Relaxed structures: Ag3HfF7

In Ag3HfF7, every F atom was replaced by H, Cl or Br. Each began in the structure of Ag3HfF7, and the atoms and the lattice relaxed within its symmetry.

Ag3HfF7 (Cm), relaxed in PBEsol (VASP):
{"group": "Cm", "cell": {"a": 7.549, "b": 7.72, "c": 6.225, "beta": 119.76}, "sites": [["Ag", "2a", 0.4992, 0.5, 0.0089], ["Ag", "4b", 0.4737, 0.2983, 0.375], ["F", "2a", 0.1157, 0, 0.7158], ["F", "2a", 0.1618, 0.5, 0.799], ["F", "2a", 0.3605, 0, 0.161], ["F", "4b", 0.1195, 0.3116, 0.1181], ["F", "4b", 0.3399, 0.1972, 0.6351], ["Hf", "2a", 0.4323, 0, 0.8805]]}
